Crystal record: Co2MoVAs4 (P-6m2)

Co2MoVAs4 was derived from Co2MoVP4 (P-6m2; itself made from CoMoP2 by substitution) by replacing P by As.

How was it computed?
The geometry is from LDA (VASP, 500 eV cutoff) under symmetry constraints. Values from the machine-learned potential PET-OMat-S follow a separate relaxation.

Computing times, on virtual CPUs of a shared server
Method | k-points | One run
LDA (VASP) | 14×14×4 | 3.9 min on 1 CPU
PET-OMat-S | n/a | under 1 s on 1 CPU
One run is the wall time to compute the 8-atom cell from scratch, at fixed geometry with those k-points, plus any analysis of its bands, orbitals and charges, which differs between methods.

The density of states is a broadened average over interpolated bands, and can be 20% or more from the value at the Fermi level itself. The properties listed below are for a state with no moment on Co.

Where are the atoms?
data_Co2MoVAs4
_symmetry_space_group_name_H-M 'P-6m2'
_symmetry_Int_Tables_number 187
_cell_length_a 3.386
_cell_length_b 3.386
_cell_length_c 11.327
_cell_angle_alpha 90
_cell_angle_beta 90
_cell_angle_gamma 120
loop_
_atom_site_label
_atom_site_fract_x
_atom_site_fract_y
_atom_site_fract_z
As1 0.3333 0.6667 0.144
As2 0.6667 0.3333 0.3659
V1 0 0 0.5
Co1 0 0 0.2516
Mo1 0 0 0

What is known of its stability?
At 0 K, PET-OMat-S finds no imaginary vibration in a supercell of 32 atoms.

What does the calculation predict?
Formation energy (eV/atom): LDA gives −0.412, PET-OMat-S gives −0.276
Volume per atom (Å³): LDA gives 14.05, PET-OMat-S gives 14.91
Bulk modulus (GPa): PET-OMat-S gives 143
Density of states at E_F (states/eV per atom): LDA gives 0.51

It has no band gap in LDA, and the states at the Fermi level are mainly Co d and V d.